Relaxed structures: LaLuCo2Si2

A uniaxial stress strained LaLuCo2Si2 along [100]. Positive strain is tensile. Indices refer to the conventional cell of the ordered crystal (Imma). On the tetragonal axes of the simpler crystal in which Lu and La aren't told apart, [100] is of the type <110>. The atoms and the rest of the lattice relaxed, so that the only stress is the imposed one.

LaLuCo2Si2 (Imma), -2.4% uniaxial strain along [100], relaxed in r2SCAN (doubtful: two programs disagree under PBEsol):
{"group": "Imma", "cell": {"a": 5.306, "b": 5.44, "c": 15.242}, "sites": [["Co", "8g", 0.25, 0.0001, 0.75], ["La", "4e", 0, 0.25, 0.9179], ["Lu", "4e", 0, 0.25, 0.3915], ["Si", "4e", 0, 0.25, 0.1676], ["Si", "4e", 0, 0.25, 0.6699]]}

LaLuCo2Si2 (Imma), -2.4% uniaxial strain along [100], relaxed in PBEsol (doubtful: two programs disagree under PBEsol):
{"group": "Imma", "cell": {"a": 5.312, "b": 5.414, "c": 14.732}, "sites": [["Co", "8g", 0.25, 0.0008, 0.25], ["La", "4e", 0, 0.25, 0.0793], ["Lu", "4e", 0, 0.25, 0.6039], ["Si", "4e", 0, 0.25, 0.3339], ["Si", "4e", 0, 0.25, 0.8352]]}

LaLuCo2Si2 (Imma), -1.2% uniaxial strain along [100], relaxed in r2SCAN (doubtful: two programs disagree under PBEsol):
{"group": "Imma", "cell": {"a": 5.371, "b": 5.445, "c": 15.117}, "sites": [["Co", "8g", 0.25, 0.0003, 0.25], ["La", "4e", 0, 0.25, 0.0824], ["Lu", "4e", 0, 0.25, 0.6088], ["Si", "4e", 0, 0.25, 0.3308], ["Si", "4e", 0, 0.25, 0.8329]]}

LaLuCo2Si2 (Imma), -1.2% uniaxial strain along [100], relaxed in PBEsol (doubtful: two programs disagree under PBEsol):
{"group": "Imma", "cell": {"a": 5.377, "b": 5.426, "c": 14.562}, "sites": [["Co", "8g", 0.25, 0.0013, 0.25], ["La", "4e", 0, 0.25, 0.0795], ["Lu", "4e", 0, 0.25, 0.604], ["Si", "4e", 0, 0.25, 0.3349], ["Si", "4e", 0, 0.25, 0.8356]]}

LaLuCo2Si2 (Imma), +1.2% uniaxial strain along [100], relaxed in r2SCAN (doubtful: two programs disagree under PBEsol):
{"group": "Imma", "cell": {"a": 5.459, "b": 5.501, "c": 14.857}, "sites": [["Co", "8f", 0.2491, 0, 0.5], ["La", "4e", 0, 0.25, 0.6671], ["Lu", "4e", 0, 0.25, 0.1408], ["Si", "4e", 0, 0.25, 0.4178], ["Si", "4e", 0, 0.25, 0.9162]]}

LaLuCo2Si2 (Imma), +1.2% uniaxial strain along [100], relaxed in PBEsol (doubtful: two programs disagree under PBEsol):
{"group": "Imma", "cell": {"a": 5.476, "b": 5.508, "c": 13.98}, "sites": [["Co", "8f", 0.2471, 0, 0], ["La", "4e", 0, 0.25, 0.1708], ["Lu", "4e", 0, 0.25, 0.6474], ["Si", "4e", 0, 0.25, 0.4134], ["Si", "4e", 0, 0.25, 0.9114]]}

LaLuCo2Si2 (Imma), +2.4% uniaxial strain along [100], relaxed in r2SCAN (doubtful: two programs disagree under PBEsol):
{"group": "Imma", "cell": {"a": 5.47, "b": 5.567, "c": 14.701}, "sites": [["Co", "8f", 0.2487, 0, 0], ["La", "4e", 0, 0.25, 0.8332], ["Lu", "4e", 0, 0.25, 0.3594], ["Si", "4e", 0, 0.25, 0.0831], ["Si", "4e", 0, 0.25, 0.5842]]}

LaLuCo2Si2 (Imma), +2.4% uniaxial strain along [100], relaxed in PBEsol (doubtful: two programs disagree under PBEsol):
{"group": "Imma", "cell": {"a": 5.493, "b": 5.573, "c": 13.766}, "sites": [["Co", "8f", 0.2464, 0, 0.5], ["La", "4e", 0, 0.25, 0.6706], ["Lu", "4e", 0, 0.25, 0.1479], ["Si", "4e", 0, 0.25, 0.41], ["Si", "4e", 0, 0.25, 0.9134]]}

LaLuCo2Si2 (Imma), +2.4% uniaxial strain along [100], other dimensions held, relaxed in r2SCAN (doubtful: two programs disagree under PBEsol):
{"group": "Imma", "cell": {"a": 5.451, "b": 5.567, "c": 14.99}, "sites": [["Co", "8f", 0.2491, 0, 0], ["La", "4e", 0, 0.25, 0.8346], ["Lu", "4e", 0, 0.25, 0.361], ["Si", "4e", 0, 0.25, 0.0811], ["Si", "4e", 0, 0.25, 0.5829]]}

LaLuCo2Si2 (Imma), +2.4% uniaxial strain along [100], other dimensions held, relaxed in PBEsol (doubtful: two programs disagree under PBEsol):
{"group": "Imma", "cell": {"a": 5.45, "b": 5.573, "c": 14.284}, "sites": [["Co", "8f", 0.2477, 0, 0.5], ["La", "4e", 0, 0.25, 0.6687], ["Lu", "4e", 0, 0.25, 0.1446], ["Si", "4e", 0, 0.25, 0.4139], ["Si", "4e", 0, 0.25, 0.9146]]}
